Crystal record: Tl3NS3 (R3m)

This crystal was built from Tl3AsSe3 (R3m) by replacing As by N, then replacing Se by S.

Structure relaxed by PBE in the program VASP. Also run on that structure: the hybrid HSE06 (VASP) and r2SCAN (VASP). Relaxed separately: the machine-learned potential PET-MAD-S 1.6.

Computing times, on virtual CPUs of a shared server
Method | k-points | One run
PBE (VASP) | 5×5×5 | 57 s on 1 CPU
r2SCAN (VASP) | 5×5×5 | 2.7 min on 1 CPU
HSE06 (VASP) | 3×3×3 | 4.7 min on 2 CPUs
PET-MAD-S 1.6 | n/a | under 1 s on 1 CPU
One run is the wall time to compute the 7-atom cell from scratch, at fixed geometry with those k-points, plus any analysis of its bands, orbitals and charges, which differs between methods.

The HSE06 k-mesh misses a band edge, which was reached by a step of 0.56 eV along the PBE bands. Spin-orbit coupling is left out of the properties listed below, though the crystal holds Tl. The formation energy's elemental references include the S8 molecule. In r2SCAN, the valence edge lies off the points of symmetry and was only roughly located, which at times puts the hole mass 10% or more off.

The crystal is trigonal (R3m). Its primitive cell in POSCAR format:
Tl3NS3
1.0
4.7929 -2.7672 -2.2758
-4.7929 -2.7672 -2.2758
0 5.5343 -2.2758
N S Tl
1 3 3
Direct
0.235 0.235 0.235
0.2762 0.969 0.2762
0.2762 0.2762 0.969
0.969 0.2762 0.2762
0.4607 0.847 0.847
0.847 0.4607 0.847
0.847 0.847 0.4607

Tl has 3 S at 3.06 to 3.14 Å.

At 0 K, PET-MAD-S 1.6 finds no imaginary vibration in a supercell of 56 atoms. In PBE it is unstable against its elements.

Property | Method and value
Band gap (eV) | PBE gives 0.27, HSE06 gives 0.82, r2SCAN gives 0.41
Formation energy (eV/atom) | PBE gives 0.086, PET-MAD-S 1.6 gives 0.012
Volume per atom (Å³) | PBE gives 25.87, PET-MAD-S 1.6 gives 24.46
Bulk modulus (GPa) | PET-MAD-S 1.6 gives 21
Harmonic-mean electron mass (m_e) | r2SCAN gives 0.618
Harmonic-mean hole mass (m_e) | r2SCAN gives 0.73

Local-orbital LDA in the program CP2K disagrees on the volume per atom, giving 22.02 Å³.